Orthorhombic Cu3AsS4 from first principles

This crystal was derived from Cu3AsS4 (Pmn21) by rearranging the Cu and As atoms into a pattern of space group Pmc21.

Method
r2SCAN: meta-GGA DFT (VASP), gave the structure
PBEsol: plane-wave DFT (GPAW), relaxed for itself
PET-OMAD-S: machine-learned potential, relaxed for itself

Computing times, on virtual CPUs of a shared Intel Xeon server
Method | k-points | One run
r2SCAN (VASP) | 5×5×6 | not given
r2SCAN (GPAW) | 5×5×6 | 13 min on 8 CPUs
PBEsol (GPAW) | 5×5×6 | 6.1 min on 8 CPUs
HSEsol (VASP) | 3×3×3 | not given
HSE06 (VASP) | 3×3×3 | not given
PET-OMAD-S | n/a | under 1 s on 1 CPU
PBEsol+DMFT (w2dynamics) | 6×6×6 | not given
One run is the wall time to compute the 16-atom cell from scratch, at fixed geometry with those k-points, plus any analysis of its bands, orbitals and charges, which differs between methods. DMFT's k-points and times are for primitive cells, which can have fewer atoms, and one run covers its bands and all the iterations of its loop.

The formation energy's elemental references include the S8 molecule. The density of states is a broadened average over interpolated bands, and can be 20% or more from the value at the Fermi level itself.

Structure
data_Cu3AsS4
_symmetry_space_group_name_H-M 'Pmc21'
_symmetry_Int_Tables_number 26
_cell_length_a 7.119
_cell_length_b 6.206
_cell_length_c 6.605
_cell_angle_alpha 90
_cell_angle_beta 90
_cell_angle_gamma 90
loop_
_atom_site_label
_atom_site_fract_x
_atom_site_fract_y
_atom_site_fract_z
S1 0.2422 0.1357 0.157
S2 0 0.6461 0.1623
S3 0.5 0.6051 0.0544
Cu1 0.2388 0.1968 0.4998
Cu2 0 0.3249 0.0014
As1 0.5 0.7481 0.4732

Stability
At 0 K, PET-OMAD-S finds no imaginary vibration in a supercell of 64 atoms. In r2SCAN another ordering, of space group Pmn21, lies 71 meV/atom lower.

Properties
Property | r2SCAN | PBEsol | PET-OMAD-S
Formation energy (eV/atom) | −0.228 | −0.186 | −0.187
Volume per atom (Å³) | 18.24 | 17.85 | 17.79
Bulk modulus (GPa) | n/a | n/a | 71
Density of states within 0.4 eV of E_F (states/eV per atom) | 0.63 | 0.61 | n/a

It has no band gap in r2SCAN, and the states at the Fermi level are mainly Cu d and S p. Dynamical mean-field theory (PBEsol+DMFT in w2dynamics; U = 9.4 eV and J = 0.98 eV on Cu d; a static U of 2 eV on As p and 3 eV on S p) describes the paramagnet at 600 K. Such results depend on U and J, and some true Mott insulators stay metals. The paramagnet is a Fermi liquid. It has a mass enhancement of 1.0 and no large unscreened d moment.

Experiment
A sample of this composition has been made, with a cell that fits I-42m (Gaines, 1957).